Relaxed structures: In2Ga2SbAs3

Superlattices of In2Ga2SbAs3 and Al2Ga2SbAs3 were built with (0001) interfaces. Each has n planes of In and then n of Al, and n was varied. Indices refer to the conventional cell of the ordered crystal (R3m). Each stands free: its atoms and lattice relaxed, so the two kinds of layer share one in-plane lattice. The two pure crystals are given unstrained, in the same structure.

In2Ga2SbAs3 (R3m), relaxed in r2SCAN (VASP):
{"group": "R3m", "cell": {"a": 4.243, "c": 41.92}, "sites": [["As", "3a", 0, 0, 0.2551], ["As", "3a", 0, 0, 0.7496], ["As", "3a", 0, 0, 0.9975], ["Ga", "3a", 0, 0, 0.4334], ["Ga", "3a", 0, 0, 0.9389], ["In", "3a", 0, 0, 0.1925], ["In", "3a", 0, 0, 0.6863], ["Sb", "3a", 0, 0, 0.4967]]}

AlInGa2SbAs3 (R3m), 1 + 1 superlattice, relaxed in r2SCAN (VASP):
{"group": "R3m", "cell": {"a": 4.16, "c": 41.19}, "sites": [["Al", "3a", 0, 0, 0.3139], ["As", "3a", 0, 0, 0.254], ["As", "3a", 0, 0, 0.7437], ["As", "3a", 0, 0, 0.9986], ["Ga", "3a", 0, 0, 0.0587], ["Ga", "3a", 0, 0, 0.569], ["In", "3a", 0, 0, 0.8073], ["Sb", "3a", 0, 0, 0.5048]]}

AlInGa2SbAs3 (R3m), 2 + 2 superlattice, relaxed in PBE (VASP):
{"group": "R3m", "cell": {"a": 4.223, "c": 83.205}, "sites": [["Al", "3a", 0, 0, 0.6555], ["Al", "3a", 0, 0, 0.9055], ["As", "3a", 0, 0, 0.1259], ["As", "3a", 0, 0, 0.3705], ["As", "3a", 0, 0, 0.5032], ["As", "3a", 0, 0, 0.6257], ["As", "3a", 0, 0, 0.8757], ["As", "3a", 0, 0, 0.9979], ["Ga", "3a", 0, 0, 0.0279], ["Ga", "3a", 0, 0, 0.283], ["Ga", "3a", 0, 0, 0.5331], ["Ga", "3a", 0, 0, 0.7835], ["In", "3a", 0, 0, 0.1582], ["In", "3a", 0, 0, 0.4024], ["Sb", "3a", 0, 0, 0.2508], ["Sb", "3a", 0, 0, 0.7512]]}

Al2Ga2SbAs3 (R3m), relaxed in PBE (VASP):
{"group": "R3m", "cell": {"a": 4.151, "c": 40.684}, "sites": [["Al", "3a", 0, 0, 0.1916], ["Al", "3a", 0, 0, 0.6861], ["As", "3a", 0, 0, 0.0004], ["As", "3a", 0, 0, 0.2526], ["As", "3a", 0, 0, 0.7472], ["Ga", "3a", 0, 0, 0.4336], ["Ga", "3a", 0, 0, 0.939], ["Sb", "3a", 0, 0, 0.4995]]}

Al2Ga2SbAs3 (R3m), relaxed in r2SCAN (VASP):
{"group": "R3m", "cell": {"a": 4.102, "c": 40.223}, "sites": [["Al", "3a", 0, 0, 0.3139], ["Al", "3a", 0, 0, 0.8084], ["As", "3a", 0, 0, 0.2528], ["As", "3a", 0, 0, 0.7473], ["As", "3a", 0, 0, 0.9997], ["Ga", "3a", 0, 0, 0.0609], ["Ga", "3a", 0, 0, 0.5663], ["Sb", "3a", 0, 0, 0.5007]]}
